Relaxed structures: TaNbO5

Biaxial strain was applied to TaNbO5 in the (001) plane. Positive strain is tensile. Indices refer to the conventional cell of the ordered crystal (Pm). The atoms and the rest of the lattice relaxed, so that the only stress is the imposed one.

TaNbO5 (Pm), -1.5% biaxial strain in the (001) plane, relaxed in PBEsol (VASP):
{"group": "Pm", "cell": {"a": 3.782, "b": 3.798, "c": 6.839, "beta": 105.97}, "sites": [["Nb", "1a", 0.8432, 0, 0.2179], ["O", "1a", 0.3145, 0, 0.1252], ["O", "1a", 0.6897, 0, 0.8751], ["O", "1a", 0.9481, 0, 0.5009], ["O", "1b", 0.1779, 0.5, 0.7819], ["O", "1b", 0.888, 0.5, 0.2036], ["Ta", "1a", 0.1385, 0, 0.7954]]}

TaNbO5 (Pm), -0.75% biaxial strain in the (001) plane, relaxed in PBEsol (VASP):
{"group": "Pm", "cell": {"a": 3.811, "b": 3.827, "c": 6.809, "beta": 106.04}, "sites": [["Nb", "1a", 0.3679, 0, 0.2153], ["O", "1a", 0.1856, 0, 0.8717], ["O", "1a", 0.5308, 0, 0.5004], ["O", "1a", 0.8111, 0, 0.1274], ["O", "1b", 0.3234, 0.5, 0.1998], ["O", "1b", 0.6254, 0.5, 0.7893], ["Ta", "1a", 0.6558, 0, 0.7963]]}

TaNbO5 (Pm), +0.75% biaxial strain in the (001) plane, relaxed in PBEsol (VASP):
{"group": "Pm", "cell": {"a": 3.869, "b": 3.885, "c": 6.758, "beta": 106.52}, "sites": [["Nb", "1a", 0.3567, 0, 0.2112], ["O", "1a", 0.1841, 0, 0.8674], ["O", "1a", 0.5021, 0, 0.4997], ["O", "1a", 0.8143, 0, 0.1302], ["O", "1b", 0.3449, 0.5, 0.1975], ["O", "1b", 0.6482, 0.5, 0.796], ["Ta", "1a", 0.6498, 0, 0.7979]]}

TaNbO5 (Pm), +1.5% biaxial strain in the (001) plane, relaxed in PBEsol (VASP):
{"group": "Pm", "cell": {"a": 3.898, "b": 3.914, "c": 6.737, "beta": 106.79}, "sites": [["Nb", "1a", 0.3548, 0, 0.2096], ["O", "1a", 0.1831, 0, 0.866], ["O", "1a", 0.4998, 0, 0.4995], ["O", "1a", 0.8154, 0, 0.131], ["O", "1b", 0.3486, 0.5, 0.1978], ["O", "1b", 0.6489, 0.5, 0.7975], ["Ta", "1a", 0.6494, 0, 0.7987]]}

TaNbO5 (Pm), +1.5% biaxial strain in the (001) plane, other dimensions held, relaxed in PBEsol (VASP):
{"group": "Pm", "cell": {"a": 3.898, "b": 3.914, "c": 6.783, "beta": 106.29}, "sites": [["Nb", "1a", 0.3557, 0, 0.2111], ["O", "1a", 0.1849, 0, 0.8671], ["O", "1a", 0.5018, 0, 0.4994], ["O", "1a", 0.8125, 0, 0.1293], ["O", "1b", 0.3434, 0.5, 0.1991], ["O", "1b", 0.6509, 0.5, 0.7959], ["Ta", "1a", 0.6507, 0, 0.798]]}
